Relaxed structures: Ba2BiTaO6

In Ba2BiTaO6, one Ba atom in 8 was replaced by Gd, Hf or Ac. All runs used one cell of 40 atoms, in which the atoms and the lattice relaxed.

Gd substituting for Ba in Ba2BiTaO6 (R-3), 1 in 8, spin-polarized, relaxed in PBEsol:
{"group": "R3", "cell": {"a": 12.194, "c": 14.423}, "sites": [["Ba", "3a", 0, 0, 0.2288], ["Ba", "9b", 0.0024, 0.5028, 0.2502], ["Ba", "9b", 0.0075, 0.5045, 0.7478], ["Bi", "3a", 0, 0, 0.9759], ["Bi", "9b", 0.0008, 0.4979, 0.9988], ["Gd", "3a", 0, 0, 0.7208], ["O", "9b", 0.0229, 0.8292, 0.7623], ["O", "9b", 0.0436, 0.891, 0.4295], ["O", "9b", 0.0495, 0.3822, 0.4266], ["O", "9b", 0.0589, 0.2035, 0.9302], ["O", "9b", 0.0635, 0.6867, 0.9052], ["O", "9b", 0.1175, 0.4506, 0.9058], ["O", "9b", 0.1433, 0.0406, 0.5921], ["O", "9b", 0.2023, 0.7387, 0.7457], ["Ta", "3a", 0, 0, 0.4969], ["Ta", "9b", 0.0063, 0.4986, 0.4984]]}

Gd substituting for Ba in Ba2BiTaO6 (R-3), 1 in 8, spin-polarized, relaxed in r2SCAN (doubtful):
{"group": "R3", "cell": {"a": 12.278, "c": 14.559}, "sites": [["Ba", "3a", 0, 0, 0.2222], ["Ba", "9b", 0.0053, 0.5053, 0.251], ["Ba", "9b", 0.0086, 0.5064, 0.7467], ["Bi", "3a", 0, 0, 0.9657], ["Bi", "9b", 0.0013, 0.4953, 0.9991], ["Gd", "3a", 0, 0, 0.7208], ["O", "9b", 0.0022, 0.2208, 0.2402], ["O", "9b", 0.0275, 0.832, 0.7622], ["O", "9b", 0.0457, 0.8937, 0.4318], ["O", "9b", 0.0507, 0.3803, 0.4259], ["O", "9b", 0.0563, 0.2027, 0.9293], ["O", "9b", 0.067, 0.6917, 0.9049], ["O", "9b", 0.1443, 0.0438, 0.5936], ["O", "9b", 0.2028, 0.1264, 0.0819], ["Ta", "3a", 0, 0, 0.4972], ["Ta", "9b", 0.0071, 0.4983, 0.4982]]}

Hf substituting for Ba in Ba2BiTaO6 (R-3), 1 in 8, relaxed in PBEsol:
{"group": "R3", "cell": {"a": 12.242, "c": 14.415}, "sites": [["Ba", "3a", 0, 0, 0.1902], ["Ba", "9b", 0.0081, 0.5098, 0.7444], ["Ba", "9b", 0.0101, 0.5073, 0.2549], ["Bi", "3a", 0, 0, 0.9463], ["Bi", "9b", 0.0049, 0.4976, 0.9999], ["Hf", "3a", 0, 0, 0.7213], ["O", "9b", 0.0051, 0.2172, 0.2358], ["O", "9b", 0.0352, 0.8556, 0.7607], ["O", "9b", 0.0451, 0.891, 0.4398], ["O", "9b", 0.0453, 0.3704, 0.4263], ["O", "9b", 0.05, 0.2066, 0.9315], ["O", "9b", 0.0634, 0.6967, 0.9049], ["O", "9b", 0.1393, 0.0419, 0.6051], ["O", "9b", 0.1931, 0.7416, 0.7452], ["Ta", "3a", 0, 0, 0.5018], ["Ta", "9b", 0.0103, 0.4952, 0.4985]]}

Hf substituting for Ba in Ba2BiTaO6 (R-3), 1 in 8, relaxed in r2SCAN:
{"group": "R3", "cell": {"a": 12.338, "c": 14.558}, "sites": [["Ba", "3a", 0, 0, 0.1895], ["Ba", "9b", 0.0104, 0.512, 0.7437], ["Ba", "9b", 0.0118, 0.5092, 0.2555], ["Bi", "3a", 0, 0, 0.9417], ["Bi", "9b", 0.0043, 0.4944, 0.0003], ["Hf", "3a", 0, 0, 0.721], ["O", "9b", 0.0068, 0.2219, 0.237], ["O", "9b", 0.0395, 0.8588, 0.7599], ["O", "9b", 0.0445, 0.8924, 0.4408], ["O", "9b", 0.0465, 0.3682, 0.4258], ["O", "9b", 0.0474, 0.2053, 0.9301], ["O", "9b", 0.0653, 0.7018, 0.9032], ["O", "9b", 0.1399, 0.0438, 0.6062], ["O", "9b", 0.198, 0.7471, 0.7475], ["Ta", "3a", 0, 0, 0.5019], ["Ta", "9b", 0.0123, 0.4954, 0.4987]]}

Ac substituting for Ba in Ba2BiTaO6 (R-3), 1 in 8, relaxed in PBEsol:
{"group": "R3", "cell": {"a": 12.26, "c": 14.338}, "sites": [["Ac", "3a", 0, 0, 0.7465], ["Ba", "3a", 0, 0, 0.2585], ["Ba", "9b", 0.0006, 0.5007, 0.7467], ["Ba", "9b", 0.1642, 0.3342, 0.5843], ["Bi", "3a", 0, 0, 0.9986], ["Bi", "9b", 0.1683, 0.3369, 0.3334], ["O", "9b", 0.0117, 0.288, 0.755], ["O", "9b", 0.0163, 0.8029, 0.749], ["O", "9b", 0.0381, 0.8902, 0.4256], ["O", "9b", 0.053, 0.6871, 0.9098], ["O", "9b", 0.0539, 0.1674, 0.9045], ["O", "9b", 0.1267, 0.4318, 0.9169], ["O", "9b", 0.1448, 0.039, 0.5903], ["O", "9b", 0.1944, 0.1307, 0.0835], ["Ta", "3a", 0, 0, 0.5025], ["Ta", "9b", 0.0032, 0.5028, 0.499]]}

Ac substituting for Ba in Ba2BiTaO6 (R-3), 1 in 8, relaxed in r2SCAN:
{"group": "R3", "cell": {"a": 12.329, "c": 14.471}, "sites": [["Ac", "3a", 0, 0, 0.7469], ["Ba", "3a", 0, 0, 0.2585], ["Ba", "9b", 0.0007, 0.4998, 0.7472], ["Ba", "9b", 0.1634, 0.3341, 0.5838], ["Bi", "3a", 0, 0, 0.9963], ["Bi", "9b", 0.1701, 0.3403, 0.3339], ["O", "9b", 0.0106, 0.2815, 0.7544], ["O", "9b", 0.0134, 0.8006, 0.7494], ["O", "9b", 0.0388, 0.8917, 0.4273], ["O", "9b", 0.0535, 0.6884, 0.9089], ["O", "9b", 0.0554, 0.1646, 0.9045], ["O", "9b", 0.1232, 0.4266, 0.9153], ["O", "9b", 0.1455, 0.042, 0.5907], ["O", "9b", 0.1972, 0.1306, 0.084], ["Ta", "3a", 0, 0, 0.5022], ["Ta", "9b", 0.0038, 0.5042, 0.4991]]}
